Relaxed structures: FePd

In FePd, the spins of the Fe atoms were started parallel, alternating in sign from one plane of Fe to the next, or absent. Indices refer to the conventional cell of the ordered crystal (P4/mmm). On the cubic axes of the simpler crystal in which Fe and Pd aren't told apart, (001) is of the type {100}, (100) is of the type {110} and (110) is of the type {100}. The atoms, the lattice and the sizes of the moments relaxed in each state.

FePd (P4/mmm), spins ferromagnetic, unstable to distortion according to a learned potential, relaxed in PBE (GPAW):
{"group": "P4/mmm", "cell": {"a": 2.713, "c": 3.775}, "sites": [["Fe", "1a", 0, 0, 0], ["Pd", "1d", 0.5, 0.5, 0.5]]}

FePd (P4/mmm), no spin, relaxed in PBE (GPAW):
{"group": "P4/mmm", "cell": {"a": 2.645, "c": 3.698}, "sites": [["Fe", "1a", 0, 0, 0], ["Pd", "1d", 0.5, 0.5, 0.5]]}
